Relaxed structures: Hf2Ni12Si7

In Hf2Ni12Si7, one Si atom in 14 (6-fold site) was replaced by Ga, Ge or As. All runs used one cell of 42 atoms, in which the atoms and the lattice relaxed.

Ga substituting for Si (6-fold site) in Hf2Ni12Si7 (P-3), 1 in 14, relaxed in r2SCAN:
{"group": "P-3", "cell": {"a": 9.182, "c": 7.009}, "sites": [["Ga", "1a", 0, 0, 0], ["Hf", "2d", "1/3", "2/3", 0.3727], ["Hf", "2d", "1/3", "2/3", 0.8739], ["Ni", "6g", 0.0572, 0.6175, 0.6248], ["Ni", "6g", 0.0576, 0.6181, 0.1267], ["Ni", "6g", 0.1133, 0.851, 0.3761], ["Ni", "6g", 0.1186, 0.8451, 0.8736], ["Si", "1b", 0, 0, 0.5], ["Si", "6g", 0.1196, 0.4091, 0.1254], ["Si", "6g", 0.1203, 0.4102, 0.6234]]}

Ga substituting for Si (6-fold site) in Hf2Ni12Si7 (P-3), 1 in 14, relaxed in PBEsol:
{"group": "P-3", "cell": {"a": 9.17, "c": 6.972}, "sites": [["Ga", "1a", 0, 0, 0], ["Hf", "2d", "1/3", "2/3", 0.3725], ["Hf", "2d", "1/3", "2/3", 0.8736], ["Ni", "6g", 0.0574, 0.6176, 0.6246], ["Ni", "6g", 0.0578, 0.6182, 0.1266], ["Ni", "6g", 0.1132, 0.8515, 0.3748], ["Ni", "6g", 0.1184, 0.8456, 0.8725], ["Si", "1b", 0, 0, 0.5], ["Si", "6g", 0.1199, 0.4094, 0.125], ["Si", "6g", 0.1206, 0.4103, 0.6228]]}

Ge substituting for Si (6-fold site) in Hf2Ni12Si7 (P-3), 1 in 14, relaxed in r2SCAN:
{"group": "P-3", "cell": {"a": 9.17, "c": 7.028}, "sites": [["Ge", "1a", 0, 0, 0], ["Hf", "2d", "1/3", "2/3", 0.3731], ["Hf", "2d", "1/3", "2/3", 0.8735], ["Ni", "6g", 0.0573, 0.6181, 0.6254], ["Ni", "6g", 0.0575, 0.6184, 0.1262], ["Ni", "6g", 0.1139, 0.8513, 0.3762], ["Ni", "6g", 0.117, 0.8475, 0.8737], ["Si", "1b", 0, 0, 0.5], ["Si", "6g", 0.1199, 0.4102, 0.6238], ["Si", "6g", 0.12, 0.41, 0.1253]]}

Ge substituting for Si (6-fold site) in Hf2Ni12Si7 (P-3), 1 in 14, relaxed in PBEsol:
{"group": "P-3", "cell": {"a": 9.157, "c": 6.992}, "sites": [["Ge", "1a", 0, 0, 0], ["Hf", "2d", "1/3", "2/3", 0.3729], ["Hf", "2d", "1/3", "2/3", 0.8733], ["Ni", "6g", 0.0575, 0.6182, 0.6252], ["Ni", "6g", 0.0576, 0.6185, 0.126], ["Ni", "6g", 0.1138, 0.8517, 0.3749], ["Ni", "6g", 0.1168, 0.848, 0.8726], ["Si", "1b", 0, 0, 0.5], ["Si", "6g", 0.1202, 0.4103, 0.6232], ["Si", "6g", 0.1203, 0.4102, 0.1248]]}

As substituting for Si (6-fold site) in Hf2Ni12Si7 (P-3), 1 in 14, relaxed in r2SCAN:
{"group": "P-3", "cell": {"a": 9.158, "c": 7.053}, "sites": [["As", "1a", 0, 0, 0], ["Hf", "2d", "1/3", "2/3", 0.3733], ["Hf", "2d", "1/3", "2/3", 0.8735], ["Ni", "6g", 0.0574, 0.6185, 0.626], ["Ni", "6g", 0.0575, 0.6188, 0.1255], ["Ni", "6g", 0.1147, 0.8514, 0.377], ["Ni", "6g", 0.1161, 0.8496, 0.8719], ["Si", "1b", 0, 0, 0.5], ["Si", "6g", 0.1195, 0.4105, 0.624], ["Si", "6g", 0.1202, 0.4106, 0.125]]}

As substituting for Si (6-fold site) in Hf2Ni12Si7 (P-3), 1 in 14, relaxed in PBEsol:
{"group": "P-3", "cell": {"a": 9.144, "c": 7.016}, "sites": [["As", "1a", 0, 0, 0], ["Hf", "2d", "1/3", "2/3", 0.373], ["Hf", "2d", "1/3", "2/3", 0.8733], ["Ni", "6g", 0.0575, 0.6188, 0.1253], ["Ni", "6g", 0.0575, 0.6186, 0.6259], ["Ni", "6g", 0.1145, 0.8517, 0.3756], ["Ni", "6g", 0.1159, 0.8502, 0.8711], ["Si", "1b", 0, 0, 0.5], ["Si", "6g", 0.1198, 0.4107, 0.6235], ["Si", "6g", 0.1205, 0.4107, 0.1245]]}
